Relaxed structures: Zr4NiGa

One point defect at a time was put into Zr4NiGa: Ni vacancy; Ga-on-Ni antisite; Ni-on-Zr antisite. The perfect cell has 24 atoms. Its lattice was held, and the atoms relaxed.

Zr4NiGa (I422), relaxed in r2SCAN+rVV10:
{"group": "I422", "cell": {"a": 6.688, "c": 5.127}, "sites": [["Ga", "2b", 0, 0, 0.5], ["Ni", "2a", 0, 0, 0], ["Zr", "8j", 0.1579, 0.3421, 0.25]]}

A neutral Ni vacancy in Zr4NiGa (I422), 24-atom cell, relaxed in r2SCAN:
{"group": "I422", "cell": {"a": 9.49, "c": 10.289}, "sites": [["Ga", "4c", 0, 0.5, 0], ["Ga", "4e", 0, 0, 0.2541], ["Ni", "2b", 0, 0, 0.5], ["Ni", "4d", 0, 0.5, 0.25], ["Zr", "16k", 0.0921, 0.2523, 0.8728], ["Zr", "16k", 0.0935, 0.2504, 0.3745]]}

A neutral Ni vacancy in Zr4NiGa (I422), 24-atom cell, relaxed in PBEsol:
{"group": "I422", "cell": {"a": 9.419, "c": 10.098}, "sites": [["Ga", "4c", 0, 0.5, 0], ["Ga", "4e", 0, 0, 0.2518], ["Ni", "2b", 0, 0, 0.5], ["Ni", "4d", 0, 0.5, 0.25], ["Zr", "16k", 0.0929, 0.2498, 0.374], ["Zr", "16k", 0.0931, 0.2522, 0.8736]]}

A neutral Ni vacancy in Zr4NiGa (I422), 24-atom cell, relaxed in r2SCAN+rVV10:
{"group": "I422", "cell": {"a": 9.459, "c": 10.254}, "sites": [["Ga", "4c", 0, 0.5, 0], ["Ga", "4e", 0, 0, 0.254], ["Ni", "2b", 0, 0, 0.5], ["Ni", "4d", 0, 0.5, 0.25], ["Zr", "16k", 0.0921, 0.2519, 0.8732], ["Zr", "16k", 0.0934, 0.2504, 0.3746]]}

A neutral Ga-on-Ni antisite in Zr4NiGa (I422), 24-atom cell, relaxed in r2SCAN:
{"group": "I422", "cell": {"a": 9.49, "c": 10.289}, "sites": [["Ga", "2a", 0, 0, 0], ["Ga", "4c", 0, 0.5, 0], ["Ga", "4e", 0, 0, 0.2562], ["Ni", "2b", 0, 0, 0.5], ["Ni", "4d", 0, 0.5, 0.25], ["Zr", "16k", 0.0936, 0.2505, 0.3762], ["Zr", "16k", 0.0937, 0.2525, 0.8736]]}

A neutral Ga-on-Ni antisite in Zr4NiGa (I422), 24-atom cell, relaxed in PBEsol:
{"group": "I422", "cell": {"a": 9.419, "c": 10.098}, "sites": [["Ga", "2a", 0, 0, 0], ["Ga", "4c", 0, 0.5, 0], ["Ga", "4e", 0, 0, 0.256], ["Ni", "2b", 0, 0, 0.5], ["Ni", "4d", 0, 0.5, 0.25], ["Zr", "16k", 0.0938, 0.2527, 0.8735], ["Zr", "16k", 0.0938, 0.2505, 0.376]]}

A neutral Ga-on-Ni antisite in Zr4NiGa (I422), 24-atom cell, relaxed in r2SCAN+rVV10:
{"group": "I422", "cell": {"a": 9.459, "c": 10.254}, "sites": [["Ga", "2a", 0, 0, 0], ["Ga", "4c", 0, 0.5, 0], ["Ga", "4e", 0, 0, 0.256], ["Ni", "2b", 0, 0, 0.5], ["Ni", "4d", 0, 0.5, 0.25], ["Zr", "16k", 0.0935, 0.2505, 0.3762], ["Zr", "16k", 0.0937, 0.2525, 0.8736]]}

A neutral Ni-on-Zr antisite in Zr4NiGa (I422), 24-atom cell, relaxed in r2SCAN:
24
Lattice="6.7106 0 -5.1444 0 6.7106 -5.1444 6.7106 0 5.1444" pbc="T T T"
Ga 6.861 6.664 -7.83
Zr 7.891 4.41 -6.53
Zr 4.478 5.66 -6.503
Ni 6.712 6.672 -5.212
Ga 3.309 3.506 -5.031
Zr 4.437 1.082 -3.858
Zr 7.763 2.336 -3.878
Ni 2.271 5.627 -3.858
Zr 8.995 5.64 -3.858
Zr 5.692 4.408 -3.838
Zr 12.355 4.355 -3.842
Ni 3.365 3.432 -2.581
Ni 10.028 3.357 -2.505
Zr 2.267 1.09 -1.372
Zr 5.65 2.254 -1.296
Zr 12.32 2.294 -1.277
Zr 9.016 1.123 -1.214
Zr 7.765 4.536 -1.187
Zr 4.446 5.622 -1.2
Ni 0.077 0.01 0.009
Ga 3.383 3.285 0.043
Zr 4.2 0.845 1.286
Zr 7.711 2.289 1.27
Ga 6.641 0.028 2.53

A neutral Ni-on-Zr antisite in Zr4NiGa (I422), 24-atom cell, relaxed in PBEsol:
24
Lattice="6.6599 0 -5.0488 0 6.6599 -5.0488 6.6599 0 5.0488" pbc="T T T"
Ga 6.807 6.62 -7.672
Zr 7.807 4.377 -6.382
Zr 4.446 5.625 -6.373
Ni 6.665 6.634 -5.107
Ga 3.29 3.477 -4.95
Zr 4.407 1.077 -3.787
Zr 7.697 2.315 -3.807
Zr 12.273 4.346 -3.779
Zr 5.645 4.367 -3.766
Ni 2.236 5.566 -3.787
Zr 8.933 5.603 -3.787
Ni 9.964 3.335 -2.466
Ni 3.335 3.391 -2.519
Zr 2.25 1.071 -1.322
Zr 5.615 2.239 -1.267
Zr 12.228 2.285 -1.258
Zr 8.955 1.116 -1.2
Zr 7.707 4.477 -1.192
Zr 4.401 5.58 -1.202
Ni 0.061 0.005 -0.005
Ga 3.36 3.267 0.046
Zr 4.165 0.835 1.262
Zr 7.676 2.283 1.255
Ga 6.597 0.03 2.478

A neutral Ni-on-Zr antisite in Zr4NiGa (I422), 24-atom cell, relaxed in r2SCAN+rVV10:
24
Lattice="6.6883 0 -5.1272 0 6.6883 -5.1272 6.6883 0 5.1272" pbc="T T T"
Ga 6.84 6.64 -7.802
Zr 7.863 4.395 -6.501
Zr 4.461 5.642 -6.481
Ni 6.689 6.652 -5.192
Ga 3.296 3.496 -5.016
Zr 7.737 2.327 -3.863
Zr 4.425 1.081 -3.845
Zr 12.319 4.34 -3.832
Zr 5.671 4.393 -3.827
Ni 2.262 5.606 -3.845
Zr 8.965 5.621 -3.845
Ni 3.354 3.424 -2.571
Ni 9.996 3.344 -2.499
Zr 2.259 1.085 -1.367
Zr 5.631 2.245 -1.292
Zr 12.278 2.286 -1.271
Zr 8.987 1.116 -1.209
Zr 7.74 4.519 -1.19
Zr 4.429 5.603 -1.197
Ni 0.08 0.01 0.008
Ga 3.373 3.274 0.044
Zr 4.186 0.842 1.282
Zr 7.684 2.287 1.268
Ga 6.618 0.029 2.52
